Relaxed structures from a DFT study of ZnO (P63mc) with Ga on 6.25% of the Zn sites (2.6×10²¹ cm⁻³); periodic array of neutral dopants, at the undoped r2SCAN lattice

They can include metastable forms, forms that only their symmetry keeps from distorting, and reference structures, such as a clean host or a free molecule. Many lattices were held, and may come from another functional.

A doped cell (GaZn15O16), relaxed in r2SCAN on the undoped crystal's lattice:
{"group": "P3m1", "cell": {"a": 6.471, "c": 10.423}, "sites": [["Ga", "1c", "2/3", "1/3", 0.9994], ["O", "1b", "1/3", "2/3", 0.4409], ["O", "1b", "1/3", "2/3", 0.9385], ["O", "1c", "2/3", "1/3", 0.1798], ["O", "1c", "2/3", "1/3", 0.6908], ["O", "3d", 0.1662, 0.3325, 0.6909], ["O", "3d", 0.1668, 0.3336, 0.1892], ["O", "3d", 0.3342, 0.1671, 0.4394], ["O", "3d", 0.3473, 0.1736, 0.9423], ["Zn", "1b", "1/3", "2/3", 0.2521], ["Zn", "1b", "1/3", "2/3", 0.748], ["Zn", "1c", "2/3", "1/3", 0.5005], ["Zn", "3d", 0.1667, 0.3333, 0.4999], ["Zn", "3d", 0.1685, 0.3371, 0.0011], ["Zn", "3d", 0.3304, 0.1652, 0.2514], ["Zn", "3d", 0.3331, 0.1665, 0.7467]]}
